Relaxed structures: ScZr4Se8

One point defect at a time was put into ScZr4Se8: Zr vacancy (site 2 of 2); Sc interstitial; C interstitial. The perfect cell has 26 atoms. Its lattice was held, and the atoms relaxed.

ScZr4Se8 (R-3m), relaxed in r2SCAN:
{"group": "R-3m", "cell": {"a": 7.533, "c": 19.177}, "sites": [["Sc", "3a", 0, 0, 0], ["Se", "6c", 0, 0, 0.2486], ["Se", "18h", 0.0039, 0.5019, 0.2523], ["Zr", "3b", 0, 0, 0.5], ["Zr", "9d", 0, 0.5, 0.5]]}

ScZr4Se8 (R-3m), relaxed in PBEsol:
{"group": "R-3m", "cell": {"a": 7.396, "c": 18.922}, "sites": [["Sc", "3a", 0, 0, 0], ["Se", "6c", 0, 0, 0.251], ["Se", "18h", 0.0072, 0.5036, 0.254], ["Zr", "3b", 0, 0, 0.5], ["Zr", "9d", 0, 0.5, 0.5]]}

A neutral Zr vacancy (site 2 of 2) in ScZr4Se8 (R-3m), 26-atom cell, relaxed in r2SCAN:
{"group": "C2/m", "cell": {"a": 13.047, "b": 7.533, "c": 13.504, "beta": 108.79}, "sites": [["Sc", "4i", 0.2356, 0, 0.2372], ["Se", "4i", 0.1208, 0, 0.3718], ["Se", "4i", 0.1219, 0.5, 0.8713], ["Se", "4i", 0.1261, 0.5, 0.3774], ["Se", "4i", 0.1324, 0, 0.8839], ["Se", "8j", 0.123, 0.2531, 0.1234], ["Se", "8j", 0.1257, 0.2488, 0.6279], ["Zr", "2b", 0, 0.5, 0], ["Zr", "2c", 0, 0, 0.5], ["Zr", "2d", 0, 0.5, 0.5], ["Zr", "4e", 0.25, 0.25, 0], ["Zr", "4f", 0.25, 0.25, 0.5]]}

A neutral Zr vacancy (site 2 of 2) in ScZr4Se8 (R-3m), 26-atom cell, relaxed in PBEsol:
{"group": "C2/m", "cell": {"a": 12.811, "b": 7.396, "c": 13.318, "beta": 108.7}, "sites": [["Sc", "4i", 0.2414, 0.5, 0.7433], ["Se", "4i", 0.1184, 0.5, 0.869], ["Se", "4i", 0.1196, 0, 0.3691], ["Se", "4i", 0.1248, 0, 0.8737], ["Se", "4i", 0.1289, 0.5, 0.3807], ["Se", "8j", 0.1224, 0.249, 0.6246], ["Se", "8j", 0.1259, 0.2543, 0.1311], ["Zr", "2a", 0, 0, 0], ["Zr", "2b", 0, 0.5, 0], ["Zr", "2c", 0, 0, 0.5], ["Zr", "4e", 0.25, 0.25, 0], ["Zr", "4f", 0.25, 0.25, 0.5]]}

A neutral Sc interstitial in ScZr4Se8 (R-3m), 26-atom cell, relaxed in r2SCAN:
{"group": "C2/m", "cell": {"a": 13.047, "b": 7.533, "c": 13.504, "beta": 108.79}, "sites": [["Sc", "2a", 0, 0, 0], ["Sc", "2c", 0, 0, 0.5], ["Sc", "2d", 0, 0.5, 0.5], ["Se", "4i", 0.1249, 0, 0.3766], ["Se", "4i", 0.1263, 0.5, 0.3781], ["Se", "4i", 0.1271, 0.5, 0.874], ["Se", "4i", 0.1294, 0, 0.8784], ["Se", "8j", 0.122, 0.2529, 0.1217], ["Se", "8j", 0.1296, 0.2496, 0.6192], ["Zr", "4i", 0.2473, 0.5, 0.2484], ["Zr", "4i", 0.2475, 0, 0.2481], ["Zr", "8j", 0.0038, 0.2519, 0.7502]]}

A neutral Sc interstitial in ScZr4Se8 (R-3m), 26-atom cell, relaxed in PBEsol:
{"group": "C2/m", "cell": {"a": 12.811, "b": 7.396, "c": 13.318, "beta": 108.7}, "sites": [["Sc", "2a", 0, 0, 0], ["Sc", "2c", 0, 0, 0.5], ["Sc", "2d", 0, 0.5, 0.5], ["Se", "4i", 0.1277, 0.5, 0.8782], ["Se", "4i", 0.1278, 0, 0.3789], ["Se", "4i", 0.1285, 0.5, 0.3804], ["Se", "4i", 0.1323, 0, 0.8814], ["Se", "8j", 0.1209, 0.2569, 0.1185], ["Se", "8j", 0.132, 0.2506, 0.6178], ["Zr", "4i", 0.2463, 0, 0.2458], ["Zr", "4i", 0.2476, 0.5, 0.2484], ["Zr", "8j", 0.0043, 0.2511, 0.7497]]}

A neutral C interstitial in ScZr4Se8 (R-3m), 26-atom cell, relaxed in r2SCAN:
27
Lattice="-7.5328 0 0 -3.7664 -6.5236 0 -3.7664 -2.1745 12.7845" pbc="T T T"
Sc -7.538 -0.017 0.01
Se -1.929 -1.163 1.44
Se -3.827 -4.365 1.52
Se -5.635 -1.148 1.453
Se -7.531 -4.407 1.569
Zr -9.438 -5.492 3.124
Zr -5.677 -5.511 3.133
Zr -7.548 -2.223 3.097
Zr -3.786 -2.208 3.105
Se -11.314 -6.586 4.683
Se -9.465 -3.296 4.736
Se -5.637 -3.301 4.727
Se -7.563 -6.626 4.754
Sc -7.555 -4.418 6.18
Se -7.397 -2.113 7.65
Se -3.843 -2.117 7.735
Se -9.354 -5.569 7.842
Se -5.577 -5.408 7.779
Zr -9.364 -3.128 9.116
Zr -5.612 -3.247 9.391
Zr -11.408 -6.6 9.527
Zr -7.318 -6.6 9.546
C -13.09 -7.788 10.086
Se -11.152 -4.23 10.932
Se -7.567 -4.205 10.859
Se -9.387 -7.605 11.07
Se -13.251 -6.951 11.788

A neutral C interstitial in ScZr4Se8 (R-3m), 26-atom cell, relaxed in PBEsol:
27
Lattice="-7.3964 0 0 -3.6982 -6.4055 0 -3.6982 -2.1351 12.6144" pbc="T T T"
Se -5.5 -1.131 1.365
Se -1.797 -1.109 1.37
Se -7.346 -4.351 1.513
Se -3.748 -4.358 1.457
Zr -7.385 -2.194 3.044
Zr -3.664 -2.189 2.992
Zr -9.235 -5.406 3.079
Zr -5.543 -5.435 3.128
Se -7.409 -6.561 4.713
Se -11.066 -6.489 4.678
Se -9.292 -3.232 4.682
Se -5.489 -3.234 4.688
Sc -7.435 -4.362 6.148
Se -7.342 -2.061 7.537
Se -3.831 -2.043 7.601
Se -5.495 -5.366 7.672
Se -9.26 -5.459 7.759
Zr -9.302 -3.03 9.074
Zr -5.571 -3.177 9.251
Zr -11.275 -6.551 9.414
Zr -7.267 -6.438 9.444
C -13.006 -7.764 10.271
Se -10.987 -4.24 10.769
Se -7.476 -4.108 10.773
Se -9.263 -7.476 10.993
Se -12.895 -6.511 11.666
Sc -10.801 -2.072 12.168
